Relaxed structures: PtNi2

In PtNi2, one Ni atom in 24 (next to 8 Ni and 4 Pt) was replaced by Co, Cu or Pd. All runs used one cell of 36 atoms, in which the atoms and the lattice relaxed.

Co substituting for Ni (next to 8 Ni and 4 Pt) in PtNi2 (C2/m), 1 in 24, spin-polarized, relaxed in PBEsol:
{"group": "C2/m", "cell": {"a": 10.972, "b": 10.988, "c": 8.087, "beta": 116.81}, "sites": [["Co", "2a", 0, 0, 0], ["Ni", "2d", 0, 0.5, 0.5], ["Ni", "4g", 0, 0.3334, 0], ["Ni", "4h", 0, 0.1666, 0.5], ["Ni", "4i", 0.0815, 0, 0.7515], ["Ni", "4i", 0.0818, 0.5, 0.2511], ["Ni", "4i", 0.2489, 0, 0.2486], ["Ni", "8j", 0.0816, 0.166, 0.2507], ["Ni", "8j", 0.0819, 0.3331, 0.7514], ["Ni", "8j", 0.2499, 0.1668, 0.7502], ["Pt", "4i", 0.1609, 0.5, 0.0009], ["Pt", "4i", 0.1612, 0, 0.5012], ["Pt", "8j", 0.1605, 0.1664, 0.0007], ["Pt", "8j", 0.161, 0.3335, 0.501]]}

Co substituting for Ni (next to 8 Ni and 4 Pt) in PtNi2 (C2/m), 1 in 24, spin-polarized, relaxed in r2SCAN:
{"group": "C2/m", "cell": {"a": 11.093, "b": 11.086, "c": 8.111, "beta": 116.97}, "sites": [["Co", "2a", 0, 0, 0], ["Ni", "2d", 0, 0.5, 0.5], ["Ni", "4g", 0, 0.3333, 0], ["Ni", "4h", 0, 0.1667, 0.5], ["Ni", "4i", 0.0825, 0, 0.7505], ["Ni", "4i", 0.0825, 0.5, 0.251], ["Ni", "4i", 0.2488, 0, 0.2482], ["Ni", "8j", 0.0816, 0.3331, 0.7503], ["Ni", "8j", 0.0817, 0.1674, 0.2502], ["Ni", "8j", 0.2499, 0.3336, 0.2502], ["Pt", "4i", 0.1596, 0, 0.4974], ["Pt", "4i", 0.1604, 0.5, 0], ["Pt", "8j", 0.1605, 0.1667, 0.0005], ["Pt", "8j", 0.1609, 0.3339, 0.502]]}

Cu substituting for Ni (next to 8 Ni and 4 Pt) in PtNi2 (C2/m), 1 in 24, spin-polarized, relaxed in PBEsol:
{"group": "C2/m", "cell": {"a": 10.973, "b": 10.995, "c": 8.092, "beta": 116.79}, "sites": [["Cu", "2a", 0, 0, 0], ["Ni", "2d", 0, 0.5, 0.5], ["Ni", "4g", 0, 0.3332, 0], ["Ni", "4h", 0, 0.1667, 0.5], ["Ni", "4i", 0.0821, 0.5, 0.2515], ["Ni", "4i", 0.0828, 0, 0.75], ["Ni", "4i", 0.2481, 0.5, 0.749], ["Ni", "8j", 0.0814, 0.3334, 0.7508], ["Ni", "8j", 0.0818, 0.1681, 0.2516], ["Ni", "8j", 0.2499, 0.1663, 0.7494], ["Pt", "4i", 0.1606, 0, 0.4987], ["Pt", "4i", 0.1611, 0.5, 0.0007], ["Pt", "8j", 0.1613, 0.3334, 0.5017], ["Pt", "8j", 0.1615, 0.1671, 0.001]]}

Cu substituting for Ni (next to 8 Ni and 4 Pt) in PtNi2 (C2/m), 1 in 24, spin-polarized, relaxed in r2SCAN (doubtful):
{"group": "C2/m", "cell": {"a": 11.101, "b": 11.093, "c": 8.115, "beta": 116.99}, "sites": [["Cu", "2a", 0, 0, 0], ["Ni", "2d", 0, 0.5, 0.5], ["Ni", "4g", 0, 0.3327, 0], ["Ni", "4h", 0, 0.1664, 0.5], ["Ni", "4i", 0.0831, 0.5, 0.2522], ["Ni", "4i", 0.0849, 0, 0.7497], ["Ni", "4i", 0.2479, 0.5, 0.7502], ["Ni", "8j", 0.0808, 0.3333, 0.7496], ["Ni", "8j", 0.0817, 0.1694, 0.25], ["Ni", "8j", 0.2497, 0.1655, 0.7483], ["Pt", "4i", 0.1584, 0, 0.4928], ["Pt", "4i", 0.16, 0.5, 0.0002], ["Pt", "8j", 0.1613, 0.1671, 0.0002], ["Pt", "8j", 0.1614, 0.3335, 0.5033]]}

Pd substituting for Ni (next to 8 Ni and 4 Pt) in PtNi2 (C2/m), 1 in 24, spin-polarized, relaxed in PBEsol:
{"group": "C2/m", "cell": {"a": 11.045, "b": 11.056, "c": 8.078, "beta": 117.05}, "sites": [["Ni", "2d", 0, 0.5, 0.5], ["Ni", "4g", 0, 0.3338, 0], ["Ni", "4h", 0, 0.1667, 0.5], ["Ni", "4i", 0.0825, 0.5, 0.2521], ["Ni", "4i", 0.0847, 0, 0.7483], ["Ni", "4i", 0.2454, 0.5, 0.7488], ["Ni", "8j", 0.0805, 0.3342, 0.7496], ["Ni", "8j", 0.0819, 0.1702, 0.252], ["Ni", "8j", 0.25, 0.1655, 0.7482], ["Pd", "2a", 0, 0, 0], ["Pt", "4i", 0.1602, 0, 0.4963], ["Pt", "4i", 0.1605, 0.5, 0.0009], ["Pt", "8j", 0.1617, 0.3335, 0.5021], ["Pt", "8j", 0.1639, 0.1696, 0.0008]]}

Pd substituting for Ni (next to 8 Ni and 4 Pt) in PtNi2 (C2/m), 1 in 24, spin-polarized, relaxed in r2SCAN:
{"group": "C2/m", "cell": {"a": 11.169, "b": 11.167, "c": 8.096, "beta": 117.28}, "sites": [["Ni", "2d", 0, 0.5, 0.5], ["Ni", "4g", 0, 0.3342, 0], ["Ni", "4h", 0, 0.1669, 0.5], ["Ni", "4i", 0.0819, 0.5, 0.2513], ["Ni", "4i", 0.0841, 0, 0.7477], ["Ni", "4i", 0.2453, 0.5, 0.749], ["Ni", "8j", 0.0813, 0.335, 0.7494], ["Ni", "8j", 0.0823, 0.1696, 0.2514], ["Ni", "8j", 0.2497, 0.166, 0.7483], ["Pd", "2a", 0, 0, 0], ["Pt", "4i", 0.1602, 0, 0.4982], ["Pt", "4i", 0.1603, 0.5, 0.0021], ["Pt", "8j", 0.161, 0.3334, 0.5005], ["Pt", "8j", 0.1633, 0.1701, 0.9994]]}
